Relaxed structures: SbVTe4

Biaxial strain was applied to SbVTe4 in the (001) plane. Positive strain is tensile. Indices refer to the conventional cell of the ordered crystal (Pmn21). The atoms and the rest of the lattice relaxed, so that the only stress is the imposed one.

SbVTe4 (Pmn21), relaxed in PBE+D3(BJ) (VASP):
{"group": "Pmn2_1", "cell": {"a": 3.606, "b": 6.43, "c": 13.512}, "sites": [["Sb", "2a", 0, 0.4763, 0.4961], ["Te", "2a", 0, 0.0371, 0.405], ["Te", "2a", 0, 0.3691, 0.8308], ["Te", "2a", 0, 0.7901, 0.6724], ["Te", "2a", 0, 0.8116, 0.124], ["V", "2a", 0, 0.1675, 0.017]]}

SbVTe4 (Pmn21), -1% biaxial strain in the (001) plane, relaxed in PBE+D3(BJ) (VASP):
{"group": "Pmn2_1", "cell": {"a": 3.571, "b": 6.379, "c": 13.733}, "sites": [["Sb", "2a", 0, 0.4744, 0.4959], ["Te", "2a", 0, 0.0359, 0.4052], ["Te", "2a", 0, 0.3697, 0.8318], ["Te", "2a", 0, 0.7893, 0.6712], ["Te", "2a", 0, 0.8136, 0.1242], ["V", "2a", 0, 0.171, 0.017]]}

SbVTe4 (Pmn21), -2% biaxial strain in the (001) plane, relaxed in PBE+D3(BJ) (VASP):
{"group": "Pmn2_1", "cell": {"a": 3.535, "b": 6.314, "c": 13.977}, "sites": [["Sb", "2a", 0, 0.4718, 0.4957], ["Te", "2a", 0, 0.0347, 0.4053], ["Te", "2a", 0, 0.3705, 0.8327], ["Te", "2a", 0, 0.7874, 0.6697], ["Te", "2a", 0, 0.8163, 0.1249], ["V", "2a", 0, 0.1755, 0.0169]]}

SbVTe4 (Pmn21), -3% biaxial strain in the (001) plane, relaxed in PBE+D3(BJ) (VASP):
{"group": "Pmn2_1", "cell": {"a": 3.499, "b": 6.25, "c": 14.182}, "sites": [["Sb", "2a", 0, 0.4706, 0.4957], ["Te", "2a", 0, 0.0353, 0.4053], ["Te", "2a", 0, 0.3703, 0.8333], ["Te", "2a", 0, 0.7852, 0.6686], ["Te", "2a", 0, 0.8178, 0.1258], ["V", "2a", 0, 0.1783, 0.0167]]}

SbVTe4 (Pmn21), -3% biaxial strain in the (001) plane, other dimensions held, relaxed in PBE+D3(BJ) (VASP):
{"group": "Pmn2_1", "cell": {"a": 3.499, "b": 6.25, "c": 13.482}, "sites": [["Sb", "2a", 0, 0.4779, 0.4961], ["Te", "2a", 0, 0.0412, 0.4026], ["Te", "2a", 0, 0.3692, 0.8269], ["Te", "2a", 0, 0.7872, 0.6762], ["Te", "2a", 0, 0.81, 0.126], ["V", "2a", 0, 0.1701, 0.0175]]}
